Tetragonal SMoO6 from first principles

This crystal was modelled from WMoO6 (P4212; itself made from WO3 by substitution) by replacing W by S.

Structure relaxed by LDA in a DFT program. Also run on that structure: the hybrid HSE06. Relaxed separately: the machine-learned potential MACE-MPA-0.

Computing times, on virtual CPUs of a shared Intel Xeon (Granite Rapids) server
Method | k-points | One run
LDA | 6×6×4 | 89 s on 1 CPU
r2SCAN | 6×6×4 | 75 s on 1 CPU
HSE06 | 4×4×2 | 3 min on 2 CPUs
MACE-MPA-0 | n/a | under 1 s on 1 CPU
One run is the wall time to compute the 16-atom cell from scratch, at fixed geometry with those k-points, plus any analysis of its bands, orbitals and charges, which differs between methods.

The cell's proportions changed by 26% as it relaxed. A machine-learned potential finds that this structure, once disturbed, distorts and gains at least 362 meV per atom. The formation energy's elemental references include the S8 molecule.

data_SMoO6
_symmetry_space_group_name_H-M 'P4212'
_symmetry_Int_Tables_number 90
_cell_length_a 4.684
_cell_length_b 4.684
_cell_length_c 9.017
_cell_angle_alpha 90
_cell_angle_beta 90
_cell_angle_gamma 90
loop_
_atom_site_label
_atom_site_fract_x
_atom_site_fract_y
_atom_site_fract_z
O1 0.3075 0.3075 0.5
O2 0.1691 0.1691 0
O3 0.5 0 0.2539
O4 0 0.5 0.294
Mo1 0.5 0 0.0677
S1 0 0.5 0.4518

Mo has 5 O at 1.68 to 1.84 Å; S has 5 O at 1.42 to 1.75 Å.

At 0 K, LDA finds it unstable, with imaginary vibration at the zone centre (down to 482i cm⁻¹).

Property | Method and value
Band gap (eV) | LDA gives 0.46, HSE06 gives 1.13
Formation energy (eV/atom) | LDA gives −1.399
Volume per atom (Å³) | LDA gives 12.36, MACE-MPA-0 gives 14.82
Harmonic-mean electron mass (m_e) | LDA gives 0.886
Harmonic-mean hole mass (m_e) | LDA gives 0.44
Highest TO phonon at Γ (cm⁻¹) | LDA gives 1287, MACE-MPA-0 gives 1200

In LDA the gap is direct; the valence edge is mainly O p; the conduction edge is mainly O p.